Relaxed structures: Li2AgSn

One point defect at a time was put into Li2AgSn: Sn-on-Ag antisite; Sn vacancy. The perfect cell has 32 atoms. Its lattice was held, and the atoms relaxed.

A neutral Sn-on-Ag antisite in Li2AgSn (Fm-3m), 32-atom cell, relaxed in PBE (GPAW):
{"group": "Fm-3m", "cell": {"a": 13.076}, "sites": [["Ag", "4b", 0, 0, 0.5], ["Ag", "24d", 0, 0.25, 0.25], ["Li", "32f", 0.1263, 0.1263, 0.3737], ["Li", "32f", 0.1273, 0.1273, 0.1273], ["Sn", "4a", 0, 0, 0], ["Sn", "8c", 0.25, 0.25, 0.25], ["Sn", "24e", 0, 0, 0.2543]]}

A neutral Sn vacancy in Li2AgSn (Fm-3m), 32-atom cell, relaxed in PBE (GPAW):
{"group": "Fm-3m", "cell": {"a": 13.076}, "sites": [["Ag", "8c", 0.25, 0.25, 0.25], ["Ag", "24e", 0, 0, 0.2392], ["Li", "32f", 0.1207, 0.1207, 0.3793], ["Li", "32f", 0.127, 0.127, 0.127], ["Sn", "4a", 0, 0, 0], ["Sn", "24d", 0, 0.25, 0.25]]}
